Relaxed structures: GdS

Biaxial strain was applied to GdS in the (11-20) plane. Positive strain is tensile. The atoms and the rest of the lattice relaxed, so that the only stress is the imposed one.

GdS (Fm-3m), spin-polarized, relaxed in PBEsol (VASP):
{"group": "Fm-3m", "cell": {"a": 5.521}, "sites": [["Gd", "4a", 0, 0, 0], ["S", "4b", 0, 0, 0.5]]}

GdS (Fm-3m), -3% biaxial strain in the (11-20) plane, spin-polarized, relaxed in PBEsol (VASP):
{"group": "Immm", "cell": {"a": 3.787, "b": 3.995, "c": 5.356}, "sites": [["Gd", "2a", 0, 0, 0], ["S", "2c", 0, 0, 0.5]]}

GdS (Fm-3m), -1.5% biaxial strain in the (11-20) plane, spin-polarized, relaxed in PBEsol (VASP):
{"group": "Immm", "cell": {"a": 3.846, "b": 3.948, "c": 5.438}, "sites": [["Gd", "2a", 0, 0, 0], ["S", "2c", 0, 0, 0.5]]}

GdS (Fm-3m), +1.5% biaxial strain in the (11-20) plane, spin-polarized, relaxed in PBEsol (VASP):
{"group": "Immm", "cell": {"a": 3.863, "b": 3.963, "c": 5.604}, "sites": [["Gd", "2a", 0, 0, 0], ["S", "2c", 0, 0, 0.5]]}

GdS (Fm-3m), +3% biaxial strain in the (11-20) plane, spin-polarized, relaxed in PBEsol (VASP):
{"group": "Immm", "cell": {"a": 3.823, "b": 4.021, "c": 5.687}, "sites": [["Gd", "2a", 0, 0, 0], ["S", "2c", 0, 0, 0.5]]}

GdS (Fm-3m), +3% biaxial strain in the (11-20) plane, other dimensions held, spin-polarized, relaxed in PBEsol (VASP):
{"group": "Immm", "cell": {"a": 3.904, "b": 4.021, "c": 5.687}, "sites": [["Gd", "2a", 0, 0, 0], ["S", "2c", 0, 0, 0.5]]}
